Relaxed structures: TaTi3Si4

Biaxial strain was applied to TaTi3Si4 in the (100) plane. Positive strain is tensile. Indices refer to the conventional cell of the ordered crystal (Pmmm). The atoms and the rest of the lattice relaxed, so that the only stress is the imposed one.

TaTi3Si4 (Pmmm), -2.4% biaxial strain in the (100) plane, relaxed in LDA (VASP):
{"group": "Pmmm", "cell": {"a": 3.621, "b": 4.174, "c": 7.347}, "sites": [["Si", "2r", 0, 0.5, 0.2479], ["Si", "2s", 0.5, 0, 0.2442], ["Ta", "1c", 0, 0, 0.5], ["Ti", "1a", 0, 0, 0], ["Ti", "1f", 0.5, 0.5, 0], ["Ti", "1h", 0.5, 0.5, 0.5]]}

TaTi3Si4 (Pmmm), -1.2% biaxial strain in the (100) plane, relaxed in LDA (VASP):
{"group": "Pmmm", "cell": {"a": 3.571, "b": 4.225, "c": 7.437}, "sites": [["Si", "2r", 0, 0.5, 0.2483], ["Si", "2s", 0.5, 0, 0.2443], ["Ta", "1c", 0, 0, 0.5], ["Ti", "1a", 0, 0, 0], ["Ti", "1f", 0.5, 0.5, 0], ["Ti", "1h", 0.5, 0.5, 0.5]]}

TaTi3Si4 (Pmmm), +1.2% biaxial strain in the (100) plane, relaxed in LDA (VASP):
{"group": "Pmmm", "cell": {"a": 3.487, "b": 4.328, "c": 7.618}, "sites": [["Si", "2r", 0, 0.5, 0.249], ["Si", "2s", 0.5, 0, 0.2449], ["Ta", "1c", 0, 0, 0.5], ["Ti", "1a", 0, 0, 0], ["Ti", "1f", 0.5, 0.5, 0], ["Ti", "1h", 0.5, 0.5, 0.5]]}

TaTi3Si4 (Pmmm), +2.4% biaxial strain in the (100) plane, relaxed in LDA (VASP):
{"group": "Pmmm", "cell": {"a": 3.449, "b": 4.379, "c": 7.708}, "sites": [["Si", "2r", 0, 0.5, 0.2492], ["Si", "2s", 0.5, 0, 0.2452], ["Ta", "1c", 0, 0, 0.5], ["Ti", "1a", 0, 0, 0], ["Ti", "1f", 0.5, 0.5, 0], ["Ti", "1h", 0.5, 0.5, 0.5]]}

TaTi3Si4 (Pmmm), +2.4% biaxial strain in the (100) plane, other dimensions held, relaxed in LDA (VASP):
{"group": "Pmmm", "cell": {"a": 3.527, "b": 4.379, "c": 7.708}, "sites": [["Si", "2r", 0, 0.5, 0.2495], ["Si", "2s", 0.5, 0, 0.2456], ["Ta", "1c", 0, 0, 0.5], ["Ti", "1a", 0, 0, 0], ["Ti", "1f", 0.5, 0.5, 0], ["Ti", "1h", 0.5, 0.5, 0.5]]}
